Ba3GaAlSn2 (Imm2)

The starting structure is a calculated one from the Open Quantum Materials Database.

How was it computed?
r2SCAN: meta-GGA DFT, gave the structure
HSE06: hybrid DFT, relaxed for itself
PBEsol: plane-wave DFT, relaxed for itself
PET-MAD-S 1.6: machine-learned potential, relaxed for itself

Computing times, on virtual CPUs of a shared AMD EPYC server
Method | k-points | One run
r2SCAN | 8×8×8 | 3.1 min on 1 CPU
PBEsol | 8×8×8 | 1.8 min on 1 CPU
r2SCAN+D3(BJ)-ATM+SOC | 8×8×8 | 3.2 min on 2 CPUs
HSE06 | 7×7×7 | 2 min on 8 CPUs
HISS+SOC | 7×7×7 | 5.9 min on 16 CPUs
PET-MAD-S 1.6 | n/a | under 1 s on 1 CPU
One run is the wall time to compute the 7-atom cell from scratch, at fixed geometry with those k-points, plus any analysis of its bands, orbitals and charges, which differs between methods.

HSE06 tends to make a metal's bands too wide and its moments too large, so a GGA is often nearer to measurement. The density of states is a broadened average over interpolated bands, and can be 20% or more from the value at the Fermi level itself.

Where are the atoms?
The crystal is orthorhombic (Imm2). Its primitive cell in fractional coordinates:
a, b, c = 4.604, 5.257, 10.858 Å; α, β, γ = 104.01°, 102.24°, 90°
Al 0.7588 0.2588 0.5177
Ga 0.8794 0.3794 0.7588
Sn 0.4542 0.4542 0.9084
Sn 0.1844 0.1844 0.3688
Ba 0.9991 0.9991 0.9982
Ba 0.6369 0.6369 0.2737
Ba 0.3208 0.8208 0.6415

What does the calculation predict?
Property | r2SCAN | HSE06 | PBEsol | PET-MAD-S 1.6
Formation energy (eV/atom) | −0.696 | −0.647 | −0.605 | −0.708
Volume per atom (Å³) | 35.55 | 35.52 | 34.02 | 35.53
Bulk modulus (GPa) | 34 | 33 | 34 | 32
Density of states at E_F (states/eV per atom) | 0.32 | 0.29 | 0.38 | n/a
Shear modulus (GPa) | 22 | 23 | 21 | 19
Debye temperature from elasticity (K) | 213 | 214 | 204 | 199
Highest phonon at Γ (cm⁻¹) | n/a | 332 | 323 | 308

It has no band gap in r2SCAN. It has none in HSE06 or HISS+SOC either.

What is known of its stability?
At 0 K, PBEsol finds no imaginary vibration at the zone centre.